Zr2Ni2ZnGe (Amm2)

The starting structure is that of ZrCoAl (Amm2), with Co replaced by Ni and Al replaced by equal parts of Zn and Ge in one ordered arrangement.

How was it computed?
We optimised the atoms and lattice with plane-wave PBE in VASP, keeping the symmetry. For comparison we relaxed it with the machine-learned potential MACE-MPA-0.

Computing times, on virtual CPUs of a shared server
Method | k-points | One run
PBE (VASP) | 4×7×7 | 5.3 min on 16 CPUs
MACE-MPA-0 | n/a | under 1 s on 1 CPU
One run is the wall time to compute the 12-atom cell from scratch, at fixed geometry with those k-points, plus any analysis of its bands, orbitals and charges, which differs between methods.

The density of states is a broadened average over interpolated bands, and can be 20% or more from the value at the Fermi level itself. The spins were started parallel, and another order may lie lower. The k-mesh alone can make changes of about 3% in the density of states, so its trend here is hardly resolved.

What does the calculation predict?
Property | Method and value
Formation energy (eV/atom) | PBE gives −0.474, MACE-MPA-0 gives −0.471
Spin moment per atom (μB) | PBE gives 0.14
Volume per atom (Å³) | PBE gives 15.44, MACE-MPA-0 gives 15.31
Bulk modulus (GPa) | MACE-MPA-0 gives 129
Density of states within 0.4 eV of E_F (states/eV per atom) | PBE gives 0.98

It has no band gap in PBE, and the states at the Fermi level are mainly Zr d and Ni d.

What is known of its stability?
At 0 K, MACE-MPA-0 finds no imaginary vibration in a supercell of 48 atoms.

Where are the atoms?
The crystal is orthorhombic, Amm2 (No. 38), with a = 8.201 Å, b = 5.129 Å, c = 8.809 Å. Its sites are Ni 2b (1/2, 0, 0.166), 4d (0, 0.257, 0.086), 2a (0, 0, 0.832); Zn 4e (1/2, 0.239, 0.409); Ge 4c (0.243, 0, 0.006); Zr 4c (0.296, 0, 0.668), 4c (0.178, 0, 0.333).